Relaxed structures: USbTe

One point defect at a time was put into USbTe: Te vacancy; Sb-on-Te antisite; U vacancy. The perfect cell has 24 atoms. In each cell the atoms and the lattice relaxed.

USbTe (P4/nmm), spin-polarized, relaxed in PBEsol:
{"group": "P4/nmm", "origin": 2, "cell": {"a": 4.247, "c": 8.826}, "sites": [["Sb", "2a", 0.25, 0.75, 0], ["Te", "2c", 0.25, 0.25, 0.6351], ["U", "2c", 0.25, 0.25, 0.2738]]}

A neutral Te vacancy in USbTe (P4/nmm), 24-atom cell, spin-polarized, relaxed in PBEsol:
{"group": "I4mm", "cell": {"a": 8.491, "c": 17.559}, "sites": [["Sb", "8d", 0, 0.2479, 0.4988], ["Sb", "8d", 0, 0.2501, 0.0001], ["Te", "2a", 0, 0, 0.8174], ["Te", "4b", 0, 0.5, 0.3179], ["Te", "8c", 0.247, 0.247, 0.1835], ["U", "2a", 0, 0, 0.1351], ["U", "2a", 0, 0, 0.6383], ["U", "4b", 0, 0.5, 0.1371], ["U", "8c", 0.2483, 0.2483, 0.8629]]}

A neutral Sb-on-Te antisite in USbTe (P4/nmm), 24-atom cell, spin-polarized, relaxed in PBEsol:
{"group": "I4mm", "cell": {"a": 8.493, "c": 17.58}, "sites": [["Sb", "2a", 0, 0, 0.3199], ["Sb", "8d", 0, 0.2499, 0.4996], ["Sb", "8d", 0, 0.2499, 0.0001], ["Te", "2a", 0, 0, 0.8177], ["Te", "4b", 0, 0.5, 0.3177], ["Te", "8c", 0.25, 0.25, 0.6822], ["U", "2a", 0, 0, 0.1386], ["U", "2a", 0, 0, 0.6369], ["U", "4b", 0, 0.5, 0.1371], ["U", "8c", 0.249, 0.249, 0.3625]]}

A neutral U vacancy in USbTe (P4/nmm), 24-atom cell, spin-polarized, relaxed in PBEsol:
{"group": "I4mm", "cell": {"a": 8.464, "c": 17.439}, "sites": [["Sb", "8d", 0, 0.2495, 0.0017], ["Sb", "8d", 0, 0.251, 0.4992], ["Te", "2a", 0, 0, 0.3188], ["Te", "2a", 0, 0, 0.8193], ["Te", "4b", 0, 0.5, 0.3181], ["Te", "8c", 0.2476, 0.2476, 0.1808], ["U", "2a", 0, 0, 0.6395], ["U", "4b", 0, 0.5, 0.1379], ["U", "8c", 0.2497, 0.2497, 0.3617]]}
